Relaxed structures: ZrAg4

Films of ZrAg4 with (001) faces were cut to different thicknesses. Each has the bulk's composition, and bare surfaces. Indices refer to the conventional cell of the ordered crystal (Immm). On the cubic axes of the simpler crystal in which Zr and Ag aren't told apart, (001) is of the type {110}. The in-plane lattice was held at the bulk's, and all atoms relaxed.

ZrAg4 (Immm), relaxed in r2SCAN:
{"group": "Immm", "cell": {"a": 2.947, "b": 4.174, "c": 14.758}, "sites": [["Ag", "4i", 0, 0, 0.2005], ["Ag", "4i", 0, 0, 0.3958], ["Zr", "2a", 0, 0, 0]]}

ZrAg4 (Immm), relaxed in PBEsol:
{"group": "Immm", "cell": {"a": 2.909, "b": 4.15, "c": 14.525}, "sites": [["Ag", "4i", 0, 0, 0.2007], ["Ag", "4i", 0, 0, 0.3963], ["Zr", "2a", 0, 0, 0]]}

The (001) surface of ZrAg4 (Immm), 7.3 Å film, relaxed in r2SCAN:
5
Lattice="4.1748 0 0 0 2.9466 0 0 0 18.8317" pbc="T T F"
Ag 2.087 1.473 6.561
Ag 0 0 7.84
Zr 2.087 1.473 9.416
Ag 0 0 10.991
Ag 2.087 1.473 12.271

The (001) surface of ZrAg4 (Immm), 7.3 Å film, relaxed in PBEsol:
5
Lattice="4.1498 0 0 0 2.9094 0 0 0 18.8317" pbc="T T F"
Ag 2.075 1.455 6.604
Ag 0 0 7.871
Zr 2.075 1.455 9.416
Ag 0 0 10.961
Ag 2.075 1.455 12.228

The (001) surface of ZrAg4 (Immm), 14.5 Å film, relaxed in r2SCAN:
10
Lattice="4.1748 0 0 0 2.9466 0 0 0 26.0942" pbc="T T F"
Ag 2.087 1.473 6.492
Ag 0 0 7.775
Zr 2.087 1.473 9.342
Ag 0 0 10.894
Ag 2.087 1.473 12.315
Ag 0 0 13.779
Ag 2.087 1.473 15.2
Zr 0 0 16.752
Ag 2.087 1.473 18.319
Ag 0 0 19.602

The (001) surface of ZrAg4 (Immm), 14.5 Å film, relaxed in PBEsol:
10
Lattice="4.1498 0 0 0 2.9094 0 0 0 26.0942" pbc="T T F"
Ag 2.075 1.455 6.593
Ag 0 0 7.865
Zr 2.075 1.455 9.398
Ag 0 0 10.919
Ag 2.075 1.455 12.33
Ag 0 0 13.765
Ag 2.075 1.455 15.175
Zr 0 0 16.696
Ag 2.075 1.455 18.23
Ag 0 0 19.501

The (001) surface of ZrAg4 (Immm), 21.8 Å film, relaxed in r2SCAN:
15
Lattice="4.1748 0 0 0 2.9466 0 0 0 33.3566" pbc="T T F"
Ag 2.087 1.473 6.439
Ag 0 0 7.721
Zr 2.087 1.473 9.287
Ag 0 0 10.835
Ag 2.087 1.473 12.262
Ag 0 0 13.722
Ag 2.087 1.473 15.14
Zr 0 0 16.678
Ag 2.087 1.473 18.217
Ag 0 0 19.635
Ag 2.087 1.473 21.095
Ag 0 0 22.521
Zr 2.087 1.473 24.069
Ag 0 0 25.636
Ag 2.087 1.473 26.918

The (001) surface of ZrAg4 (Immm), 21.8 Å film, relaxed in PBEsol:
15
Lattice="4.1498 0 0 0 2.9094 0 0 0 33.3566" pbc="T T F"
Ag 2.075 1.455 6.598
Ag 0 0 7.869
Zr 2.075 1.455 9.402
Ag 0 0 10.918
Ag 2.075 1.455 12.335
Ag 0 0 13.765
Ag 2.075 1.455 15.174
Zr 0 0 16.678
Ag 2.075 1.455 18.182
Ag 0 0 19.592
Ag 2.075 1.455 21.021
Ag 0 0 22.439
Zr 2.075 1.455 23.955
Ag 0 0 25.488
Ag 2.075 1.455 26.758
